Relaxed structures: LiNiAl2

Films of LiNiAl2 with (110) faces were cut to different thicknesses. Each has the bulk's composition, and bare surfaces. The in-plane lattice was held at the bulk's, and all atoms relaxed.

LiNiAl2 (Fm-3m), relaxed in PBE (GPAW):
{"group": "Fm-3m", "cell": {"a": 5.896}, "sites": [["Al", "8c", 0.25, 0.25, 0.25], ["Li", "4b", 0, 0, 0.5], ["Ni", "4a", 0, 0, 0]]}

The (110) surface of LiNiAl2 (Fm-3m), 4.2 Å film, relaxed in PBE (GPAW):
8
Lattice="4.1694 0 0 0 5.8964 0 0 0 15.0816" pbc="T T F"
Li 2.085 0 5.706
Ni 2.085 2.948 6.578
Al 0 1.597 6.669
Al 0 4.299 6.669
Al 2.085 1.351 8.412
Al 2.085 4.546 8.412
Ni 0 0 8.504
Li 0 2.948 9.376

The (110) surface of LiNiAl2 (Fm-3m), 6.2 Å film, relaxed in PBE (GPAW):
12
Lattice="4.1694 0 0 0 5.8964 0 0 0 17.1631" pbc="T T F"
Li 2.085 0 5.632
Al 0 1.518 6.529
Al 0 4.378 6.529
Ni 2.085 2.948 6.672
Ni 0 0 8.582
Al 2.085 1.375 8.582
Li 0 2.948 8.582
Al 2.085 4.521 8.582
Ni 2.085 2.948 10.491
Al 0 1.518 10.634
Al 0 4.378 10.634
Li 2.085 0 11.531

The (110) surface of LiNiAl2 (Fm-3m), 8.3 Å film, relaxed in PBE (GPAW):
16
Lattice="4.1694 0 0 0 5.8964 0 0 0 19.2447" pbc="T T F"
Li 2.085 0 5.384
Al 0 1.466 6.517
Al 0 4.431 6.517
Ni 2.085 2.948 6.613
Al 2.085 1.381 8.428
Al 2.085 4.516 8.428
Ni 0 0 8.738
Li 0 2.948 8.655
Ni 2.085 2.948 10.506
Li 2.085 0 10.59
Al 0 1.567 10.817
Al 0 4.329 10.817
Ni 0 0 12.632
Al 2.085 1.483 12.728
Al 2.085 4.414 12.728
Li 0 2.948 13.861
